Relaxed structures: LaZnSbS

In LaZnSbS, one La atom in 8 was replaced by Ca, Sc or Hf. All runs used one cell of 32 atoms, in which the atoms and the lattice relaxed.

LaZnSbS (R-3m), relaxed in optPBE-vdW (VASP):
{"group": "R-3m", "cell": {"a": 4.655, "c": 35.395}, "sites": [["La", "6c", 0, 0, 0.1132], ["S", "6c", 0, 0, 0.1968], ["Sb", "6c", 0, 0, 0.3838], ["Zn", "6c", 0, 0, 0.304]]}

Ca substituting for La in LaZnSbS (R-3m), 1 in 8, relaxed in r2SCAN (our DFT code):
{"group": "R3m", "cell": {"a": 9.164, "c": 35.653}, "sites": [["Ca", "3a", 0, 0, 0.1162], ["La", "3a", 0, 0, 0.8869], ["La", "9b", 0.0008, 0.5004, 0.8859], ["La", "9b", 0.0023, 0.5012, 0.1138], ["S", "3a", 0, 0, 0.1979], ["S", "3a", 0, 0, 0.8033], ["S", "9b", 0.0033, 0.5017, 0.803], ["S", "9b", 0.1672, 0.3344, 0.5298], ["Sb", "3a", 0, 0, 0.3823], ["Sb", "3a", 0, 0, 0.616], ["Sb", "9b", 0.0001, 0.5001, 0.617], ["Sb", "9b", 0.0004, 0.5002, 0.3825], ["Zn", "3a", 0, 0, 0.3046], ["Zn", "3a", 0, 0, 0.6942], ["Zn", "9b", 0.0016, 0.5008, 0.3057], ["Zn", "9b", 0.0017, 0.5008, 0.6951]]}

Ca substituting for La in LaZnSbS (R-3m), 1 in 8, relaxed in PBEsol (our DFT code):
{"group": "R3m", "cell": {"a": 9.077, "c": 34.885}, "sites": [["Ca", "3a", 0, 0, 0.116], ["La", "3a", 0, 0, 0.8867], ["La", "9b", 0.0008, 0.5004, 0.886], ["La", "9b", 0.0024, 0.5012, 0.1138], ["S", "3a", 0, 0, 0.1978], ["S", "3a", 0, 0, 0.8034], ["S", "9b", 0.0037, 0.5018, 0.8031], ["S", "9b", 0.1671, 0.3341, 0.5298], ["Sb", "3a", 0, 0, 0.3831], ["Sb", "3a", 0, 0, 0.6153], ["Sb", "9b", 0, 0.5, 0.3835], ["Sb", "9b", 0.0004, 0.5002, 0.6161], ["Zn", "3a", 0, 0, 0.304], ["Zn", "3a", 0, 0, 0.6948], ["Zn", "9b", 0.0013, 0.5007, 0.6955], ["Zn", "9b", 0.0014, 0.5007, 0.3053]]}

Ca substituting for La in LaZnSbS (R-3m), 1 in 8, relaxed in optPBE-vdW (VASP):
{"group": "R3m", "cell": {"a": 9.266, "c": 35.79}, "sites": [["Ca", "3a", 0, 0, 0.1172], ["La", "3a", 0, 0, 0.8863], ["La", "9b", 0.0007, 0.5004, 0.8854], ["La", "9b", 0.0024, 0.5012, 0.1143], ["S", "3a", 0, 0, 0.1981], ["S", "3a", 0, 0, 0.8031], ["S", "9b", 0.0031, 0.5015, 0.8028], ["S", "9b", 0.1672, 0.3344, 0.53], ["Sb", "3a", 0, 0, 0.3834], ["Sb", "3a", 0, 0, 0.6149], ["Sb", "9b", 0.0002, 0.5001, 0.6159], ["Sb", "9b", 0.0004, 0.5002, 0.3836], ["Zn", "3a", 0, 0, 0.3044], ["Zn", "3a", 0, 0, 0.6944], ["Zn", "9b", 0.0014, 0.5007, 0.6951], ["Zn", "9b", 0.0016, 0.5008, 0.3055]]}

Sc substituting for La in LaZnSbS (R-3m), 1 in 8, relaxed in r2SCAN (our DFT code):
{"group": "R3m", "cell": {"a": 9.139, "c": 35.275}, "sites": [["La", "3a", 0, 0, 0.1135], ["La", "9b", 0.0002, 0.5001, 0.8886], ["La", "9b", 0.0033, 0.5016, 0.1124], ["S", "3a", 0, 0, 0.1971], ["S", "3a", 0, 0, 0.8019], ["S", "9b", 0.168, 0.336, 0.1388], ["S", "9b", 0.178, 0.356, 0.5316], ["Sb", "3a", 0, 0, 0.3844], ["Sb", "3a", 0, 0, 0.617], ["Sb", "9b", 0.0018, 0.5009, 0.6169], ["Sb", "9b", 0.1671, 0.3342, 0.717], ["Sc", "3a", 0, 0, 0.8731], ["Zn", "3a", 0, 0, 0.3037], ["Zn", "3a", 0, 0, 0.6968], ["Zn", "9b", 0.1676, 0.3352, 0.0283], ["Zn", "9b", 0.1683, 0.3367, 0.6372]]}

Sc substituting for La in LaZnSbS (R-3m), 1 in 8, relaxed in PBEsol (our DFT code):
{"group": "R3m", "cell": {"a": 9.065, "c": 34.403}, "sites": [["La", "3a", 0, 0, 0.8865], ["La", "9b", 0.0007, 0.5003, 0.1118], ["La", "9b", 0.1674, 0.3348, 0.2206], ["S", "3a", 0, 0, 0.1968], ["S", "3a", 0, 0, 0.8029], ["S", "9b", 0.0027, 0.5013, 0.195], ["S", "9b", 0.0215, 0.5107, 0.8017], ["Sb", "3a", 0, 0, 0.3832], ["Sb", "3a", 0, 0, 0.6165], ["Sb", "9b", 0.0011, 0.5006, 0.6156], ["Sb", "9b", 0.1695, 0.339, 0.7178], ["Sc", "3a", 0, 0, 0.1233], ["Zn", "3a", 0, 0, 0.3024], ["Zn", "3a", 0, 0, 0.6982], ["Zn", "9b", 0.0006, 0.5003, 0.3048], ["Zn", "9b", 0.0015, 0.5007, 0.696]]}

Sc substituting for La in LaZnSbS (R-3m), 1 in 8, relaxed in optPBE-vdW (VASP):
{"group": "R3m", "cell": {"a": 9.241, "c": 35.369}, "sites": [["La", "3a", 0, 0, 0.114], ["La", "9b", 0.0032, 0.5016, 0.1129], ["La", "9b", 0.1667, 0.3335, 0.2214], ["S", "3a", 0, 0, 0.1974], ["S", "3a", 0, 0, 0.8017], ["S", "9b", 0.168, 0.336, 0.1386], ["S", "9b", 0.178, 0.3561, 0.5317], ["Sb", "3a", 0, 0, 0.385], ["Sb", "3a", 0, 0, 0.6162], ["Sb", "9b", 0.0031, 0.5015, 0.6159], ["Sb", "9b", 0.1672, 0.3345, 0.7179], ["Sc", "3a", 0, 0, 0.8731], ["Zn", "3a", 0, 0, 0.3028], ["Zn", "3a", 0, 0, 0.6974], ["Zn", "9b", 0.1677, 0.3354, 0.0284], ["Zn", "9b", 0.168, 0.336, 0.6373]]}

Hf substituting for La in LaZnSbS (R-3m), 1 in 8, relaxed in r2SCAN (our DFT code):
{"group": "R3m", "cell": {"a": 9.176, "c": 34.67}, "sites": [["Hf", "3a", 0, 0, 0.1207], ["La", "3a", 0, 0, 0.8869], ["La", "9b", 0.1674, 0.3348, 0.4437], ["La", "9b", 0.1675, 0.335, 0.2219], ["S", "3a", 0, 0, 0.195], ["S", "3a", 0, 0, 0.803], ["S", "9b", 0.0057, 0.5029, 0.1946], ["S", "9b", 0.0282, 0.5141, 0.8011], ["Sb", "3a", 0, 0, 0.3828], ["Sb", "3a", 0, 0, 0.6197], ["Sb", "9b", 0.0007, 0.5003, 0.6164], ["Sb", "9b", 0.1734, 0.3467, 0.7179], ["Zn", "3a", 0, 0, 0.3028], ["Zn", "3a", 0, 0, 0.7001], ["Zn", "9b", 0.1674, 0.3348, 0.0291], ["Zn", "9b", 0.1683, 0.3366, 0.6383]]}

Hf substituting for La in LaZnSbS (R-3m), 1 in 8, relaxed in PBEsol (our DFT code):
{"group": "R3m", "cell": {"a": 9.084, "c": 33.979}, "sites": [["Hf", "3a", 0, 0, 0.119], ["La", "3a", 0, 0, 0.8869], ["La", "9b", 0.167, 0.3341, 0.444], ["La", "9b", 0.1672, 0.3345, 0.2216], ["S", "3a", 0, 0, 0.1946], ["S", "3a", 0, 0, 0.803], ["S", "9b", 0.005, 0.5025, 0.1948], ["S", "9b", 0.026, 0.513, 0.8012], ["Sb", "3a", 0, 0, 0.3831], ["Sb", "3a", 0, 0, 0.6202], ["Sb", "9b", 0.001, 0.5005, 0.6155], ["Sb", "9b", 0.1753, 0.3506, 0.719], ["Zn", "3a", 0, 0, 0.3018], ["Zn", "3a", 0, 0, 0.7022], ["Zn", "9b", 0.1681, 0.3362, 0.0289], ["Zn", "9b", 0.1685, 0.3371, 0.638]]}

Hf substituting for La in LaZnSbS (R-3m), 1 in 8, relaxed in optPBE-vdW (VASP):
{"group": "R3m", "cell": {"a": 9.269, "c": 34.83}, "sites": [["Hf", "3a", 0, 0, 0.1209], ["La", "3a", 0, 0, 0.8863], ["La", "9b", 0.1673, 0.3347, 0.4442], ["La", "9b", 0.1675, 0.335, 0.2212], ["S", "3a", 0, 0, 0.1953], ["S", "3a", 0, 0, 0.8028], ["S", "9b", 0.0056, 0.5028, 0.1947], ["S", "9b", 0.0278, 0.5139, 0.8011], ["Sb", "3a", 0, 0, 0.3839], ["Sb", "3a", 0, 0, 0.619], ["Sb", "9b", 0.0012, 0.5006, 0.6151], ["Sb", "9b", 0.1752, 0.3504, 0.7193], ["Zn", "3a", 0, 0, 0.3023], ["Zn", "3a", 0, 0, 0.7012], ["Zn", "9b", 0.1681, 0.3362, 0.0287], ["Zn", "9b", 0.1685, 0.3369, 0.6384]]}
